Relaxed structures: ZnSnP2

Biaxial strain was applied to ZnSnP2 in the (100) plane. Positive strain is tensile. The atoms and the rest of the lattice relaxed, so that the only stress is the imposed one.

ZnSnP2 (I-42d), +0.8% biaxial strain in the (100) plane, relaxed in r2SCAN:
{"group": "I2_12_12_1", "cell": {"a": 5.606, "b": 5.696, "c": 11.417}, "sites": [["P", "4a", 0.2276, 0, 0.75], ["P", "4b", 0.25, 0.4792, 0.5], ["Sn", "4c", 0, 0.25, 0.1252], ["Zn", "4c", 0, 0.25, 0.6248]]}

ZnSnP2 (I-42d), +1.6% biaxial strain in the (100) plane, relaxed in r2SCAN:
{"group": "I2_12_12_1", "cell": {"a": 5.562, "b": 5.741, "c": 11.507}, "sites": [["P", "4a", 0.227, 0, 0.75], ["P", "4b", 0.25, 0.4801, 0.5], ["Sn", "4c", 0, 0.25, 0.1254], ["Zn", "4c", 0, 0.25, 0.6246]]}

ZnSnP2 (I-42d), +2.4% biaxial strain in the (100) plane, relaxed in r2SCAN:
{"group": "I2_12_12_1", "cell": {"a": 5.517, "b": 5.786, "c": 11.598}, "sites": [["P", "4a", 0.2264, 0, 0.75], ["P", "4b", 0.25, 0.4809, 0.5], ["Sn", "4c", 0, 0.25, 0.1255], ["Zn", "4c", 0, 0.25, 0.6245]]}

ZnSnP2 (I-42d), +2.4% biaxial strain in the (100) plane, other dimensions held, relaxed in r2SCAN:
{"group": "I2_12_12_1", "cell": {"a": 5.651, "b": 5.786, "c": 11.598}, "sites": [["P", "4a", 0.2288, 0, 0.75], ["P", "4b", 0.25, 0.4811, 0.5], ["Sn", "4c", 0, 0.25, 0.1253], ["Zn", "4c", 0, 0.25, 0.6247]]}
